Relaxed structures: BiIn3Sb2Te9

One point defect at a time was put into BiIn3Sb2Te9: Bi-on-In antisite (site 1 of 3); Bi-on-In antisite (site 3 of 3); Te vacancy (site 3 of 9). The perfect cell has 30 atoms. Its lattice was held, and the atoms relaxed.

BiIn3Sb2Te9 (P1), relaxed in r2SCAN+D3(BJ):
30
Lattice="0 -8.5598 0 10.3613 -2.14 0.1341 1.4151 2.14 11.01" pbc="T T T"
Te 3.632 -6.418 0.812
Te 3.632 -2.138 0.812
Sb 8.536 -8.56 1.522
Sb 8.536 -4.28 1.522
In 2.316 -4.278 2.242
In 2.316 0.002 2.242
Te 7.007 -6.42 2.907
Te 7.007 -2.14 2.907
Te 0.585 -6.423 3.547
Te 0.585 -2.143 3.547
Te 4.234 -4.28 4.514
Te 4.234 0 4.514
Bi 9.035 -6.419 5.243
Bi 9.035 -2.139 5.243
Sb 2.777 -6.42 5.927
Sb 2.777 -2.14 5.927
Te 7.562 -8.56 6.744
Te 7.562 -4.281 6.744
Te 11.27 -6.421 7.579
Te 11.27 -2.141 7.579
Te 4.6 -6.421 8.202
Te 4.6 -2.141 8.202
In 9.552 -8.559 8.947
In 9.552 -4.279 8.947
In 3.195 -4.28 9.599
In 3.195 0 9.599
Te 8.098 -6.419 10.298
Te 8.098 -2.139 10.298
Te 1.451 -6.419 10.936
Te 1.451 -2.139 10.936

BiIn3Sb2Te9 (P1), relaxed in rVV10:
30
Lattice="0 -8.7825 0 10.2261 -2.1956 0.1981 1.4609 2.1956 11.2994" pbc="T T T"
Te 3.714 -6.588 0.831
Te 3.714 -2.197 0.831
Sb 8.347 -8.783 1.618
Sb 8.347 -4.392 1.618
In 2.421 -8.784 2.34
In 2.421 -4.393 2.34
Te 6.82 -6.586 3.054
Te 6.82 -2.195 3.054
Te 0.595 -6.586 3.617
Te 0.595 -2.195 3.617
Te 4.347 -4.39 4.659
Te 4.347 0.002 4.659
Bi 8.916 -6.587 5.447
Bi 8.916 -2.196 5.447
Sb 2.817 -6.587 6.088
Sb 2.817 -2.195 6.088
Te 7.403 -8.783 6.966
Te 7.403 -4.392 6.966
Te 11.161 -6.584 7.796
Te 11.161 -2.193 7.796
Te 4.681 -6.586 8.417
Te 4.681 -2.195 8.417
In 9.401 -4.393 9.264
In 9.401 -0.002 9.264
In 3.269 -4.391 9.87
In 3.269 0 9.87
Te 7.908 -6.59 10.623
Te 7.908 -2.199 10.623
Te 1.469 -6.585 11.194
Te 1.469 -2.194 11.194

A neutral Bi-on-In antisite (site 1 of 3) in BiIn3Sb2Te9 (P1), 30-atom cell, relaxed in r2SCAN+D3(BJ):
30
Lattice="0 -8.5598 0 10.3613 -2.14 0.1341 1.4151 2.14 11.01" pbc="T T T"
Te 3.614 -6.417 0.808
Te 3.629 -2.147 0.807
Sb 8.535 -8.552 1.536
Sb 8.526 -4.287 1.53
In 2.355 -4.279 2.28
In 2.333 -0.005 2.254
Te 7.02 -6.415 2.937
Te 7.016 -2.145 2.912
Te 0.583 -6.408 3.547
Te 0.579 -2.145 3.54
Te 4.291 -4.295 4.503
Te 4.269 0.014 4.478
Bi 9.043 -2.141 5.25
Bi 9.049 -6.419 5.259
Sb 2.809 -6.42 5.909
Sb 2.797 -2.14 5.911
Te 7.446 -8.561 6.66
Te 7.578 -4.276 6.761
Te 0.964 -4.221 7.394
Te 0.961 -0.059 7.391
Te 4.611 -6.418 8.197
Te 4.611 -2.14 8.191
Bi 9.485 -8.561 8.962
In 9.569 -4.278 8.96
In 3.187 -4.278 9.586
In 3.197 -0.001 9.587
Te 8.001 -6.34 10.367
Te 7.994 -2.219 10.36
Te 1.436 -2.14 10.911
Te 1.489 -6.42 10.98

A neutral Bi-on-In antisite (site 1 of 3) in BiIn3Sb2Te9 (P1), 30-atom cell, relaxed in rVV10:
30
Lattice="0 -8.7825 0 10.2261 -2.1956 0.1981 1.4609 2.1956 11.2994" pbc="T T T"
Te 3.686 -6.582 0.841
Te 3.715 -2.201 0.836
Sb 8.36 -8.779 1.632
Sb 8.356 -4.397 1.628
In 2.406 -0.007 2.339
In 2.435 -4.385 2.368
Te 6.838 -6.583 3.067
Te 6.836 -2.2 3.053
Te 0.585 -6.575 3.632
Te 0.587 -2.206 3.622
Te 4.358 0.012 4.617
Te 4.384 -4.405 4.65
Bi 8.916 -6.59 5.453
Bi 8.914 -2.192 5.451
Sb 2.834 -6.587 6.079
Sb 2.849 -2.197 6.07
Te 7.289 -8.785 6.893
Te 7.41 -4.388 6.977
Te 0.985 -4.338 7.555
Te 0.983 -0.051 7.553
Te 4.692 -6.586 8.414
Te 4.7 -2.198 8.407
In 9.406 -4.387 9.269
Bi 9.368 -0.001 9.253
In 3.263 -4.391 9.857
In 3.282 -0.003 9.863
Te 7.833 -6.527 10.684
Te 7.828 -2.251 10.682
Te 1.464 -2.194 11.168
Te 1.523 -6.587 11.255

A neutral Bi-on-In antisite (site 3 of 3) in BiIn3Sb2Te9 (P1), 30-atom cell, relaxed in r2SCAN+D3(BJ):
30
Lattice="0 -8.5598 0 10.3613 -2.14 0.1341 1.4151 2.14 11.01" pbc="T T T"
Te 3.73 -6.341 0.751
Te 3.725 -2.223 0.751
Sb 8.548 -8.55 1.544
Sb 8.561 -4.287 1.546
Bi 2.326 -8.559 2.195
In 2.273 -4.284 2.212
Te 6.995 -6.419 2.91
Te 7.018 -2.142 2.911
Te 0.524 -6.35 3.623
Te 0.52 -2.208 3.623
Te 4.21 -4.285 4.489
Te 4.32 -0.003 4.561
Bi 8.998 -6.417 5.267
Bi 9.007 -2.141 5.268
Sb 2.77 -6.416 5.918
Sb 2.768 -2.145 5.909
Te 7.509 -8.57 6.774
Te 7.509 -4.266 6.772
Te 11.268 -6.421 7.586
Te 11.271 -2.148 7.58
Te 4.601 -6.414 8.19
Te 4.596 -2.142 8.174
In 9.525 -8.553 8.909
In 9.528 -4.279 8.921
In 3.209 -4.274 9.589
In 3.209 -0.002 9.582
Te 8.114 -6.418 10.313
Te 8.136 -2.136 10.308
Te 1.456 -6.423 10.91
Te 1.48 -2.141 10.952

A neutral Bi-on-In antisite (site 3 of 3) in BiIn3Sb2Te9 (P1), 30-atom cell, relaxed in rVV10:
30
Lattice="0 -8.7825 0 10.2261 -2.1956 0.1981 1.4609 2.1956 11.2994" pbc="T T T"
Te 3.816 -6.531 0.78
Te 3.807 -2.261 0.785
Sb 8.371 -8.778 1.644
Sb 8.394 -4.395 1.645
Bi 2.344 -8.782 2.249
In 2.364 -4.399 2.281
Te 6.816 -6.579 3.059
Te 6.834 -2.199 3.061
Te 0.535 -6.515 3.713
Te 0.531 -2.263 3.715
Te 4.309 -4.392 4.63
Te 4.384 -0.002 4.665
Bi 8.864 -6.581 5.469
Bi 8.887 -2.2 5.464
Sb 2.815 -6.588 6.076
Sb 2.816 -2.197 6.069
Te 7.331 -8.793 6.976
Te 7.348 -4.377 6.994
Te 11.155 -6.589 7.829
Te 11.163 -2.192 7.815
Te 4.686 -6.585 8.41
Te 4.685 -2.198 8.393
In 9.36 -8.773 9.185
In 9.397 -4.398 9.226
In 3.295 -4.385 9.86
In 3.294 -0.007 9.856
Te 7.939 -6.588 10.643
Te 7.98 -2.193 10.628
Te 1.498 -6.584 11.203
Te 1.52 -2.195 11.24

A neutral Te vacancy (site 3 of 9) in BiIn3Sb2Te9 (P1), 30-atom cell, relaxed in r2SCAN+D3(BJ):
29
Lattice="0 -8.5598 0 10.3613 -2.14 0.1341 1.4151 2.14 11.01" pbc="T T T"
Te 3.644 -6.42 0.799
Te 3.552 -2.078 0.795
Sb 8.462 -8.644 1.519
Sb 8.494 -4.25 1.494
In 2.284 -4.279 2.211
In 2.498 -8.507 2.414
Te 7.136 -6.422 2.813
Te 6.895 -2.123 3.008
Te 0.575 -6.477 3.533
Te 0.592 -2.09 3.562
Te 4.231 -4.289 4.48
Te 4.351 0.017 4.588
Bi 9.027 -2.156 5.243
Bi 9.204 -6.382 5.298
Sb 2.842 -2.159 5.873
Sb 2.689 -6.412 6.003
Te 7.473 -8.503 6.611
Te 7.596 -4.332 6.747
Te 11.292 -6.46 7.642
Te 11.266 -2.059 7.673
Te 4.768 -2.166 8.086
Te 4.494 -6.424 8.275
In 9.319 -0.028 8.78
In 9.555 -4.294 9.008
In 3.257 -0.181 9.488
In 3.258 -4.133 9.555
Te 8.041 -6.466 10.316
Te 8.028 -2.139 10.335
Te 1.454 -2.121 10.981

A neutral Te vacancy (site 3 of 9) in BiIn3Sb2Te9 (P1), 30-atom cell, relaxed in rVV10:
29
Lattice="0 -8.7825 0 10.2261 -2.1956 0.1981 1.4609 2.1956 11.2994" pbc="T T T"
Te 3.737 -6.602 0.805
Te 3.649 -2.147 0.821
Sb 8.304 -8.82 1.631
Sb 8.303 -4.375 1.623
In 2.359 -4.4 2.273
In 2.535 -8.742 2.455
Te 6.894 -6.591 3.004
Te 6.745 -2.206 3.12
Te 0.581 -6.635 3.634
Te 0.588 -2.146 3.658
Te 4.33 -4.406 4.608
Te 4.427 0.012 4.692
Bi 9.03 -6.556 5.479
Bi 8.902 -2.212 5.453
Sb 2.863 -2.214 6.032
Sb 2.759 -6.576 6.15
Te 7.32 -8.727 6.87
Te 7.409 -4.437 6.966
Te 11.203 -6.619 7.847
Te 11.174 -2.145 7.875
Te 4.833 -2.211 8.304
Te 4.585 -6.589 8.495
In 9.227 -0.015 9.093
In 9.392 -4.386 9.295
In 3.343 -4.24 9.813
In 3.32 -0.17 9.768
Te 7.9 -6.616 10.657
Te 7.865 -2.175 10.678
Te 1.496 -2.203 11.267
